Relaxed structures: BN

A uniaxial stress strained BN along [1-100]. Positive strain is tensile. The atoms and the rest of the lattice relaxed, so that the only stress is the imposed one.

BN (P63/mmc), +1.2% uniaxial strain along [1-100], relaxed in rev-vdW-DF2 (VASP):
{"group": "Cmcm", "cell": {"a": 2.503, "b": 4.4, "c": 6.552}, "sites": [["B", "4c", 0, 0.0016, 0.75], ["N", "4c", 0, 0.334, 0.75]]}

BN (P63/mmc), +2.4% uniaxial strain along [1-100], relaxed in rev-vdW-DF2 (VASP):
{"group": "Cmcm", "cell": {"a": 2.497, "b": 4.452, "c": 6.555}, "sites": [["B", "4c", 0, 0.003, 0.75], ["N", "4c", 0, 0.3347, 0.75]]}

BN (P63/mmc), +3.6% uniaxial strain along [1-100], relaxed in rev-vdW-DF2 (VASP):
{"group": "Cmcm", "cell": {"a": 2.492, "b": 4.504, "c": 6.559}, "sites": [["B", "4c", 0, 0.0099, 0.75], ["N", "4c", 0, 0.341, 0.75]]}

BN (P63/mmc), +3.6% uniaxial strain along [1-100], other dimensions held, relaxed in rev-vdW-DF2 (VASP):
{"group": "Cmcm", "cell": {"a": 2.51, "b": 4.504, "c": 6.548}, "sites": [["B", "4c", 0, 0.0033, 0.75], ["N", "4c", 0, 0.335, 0.75]]}
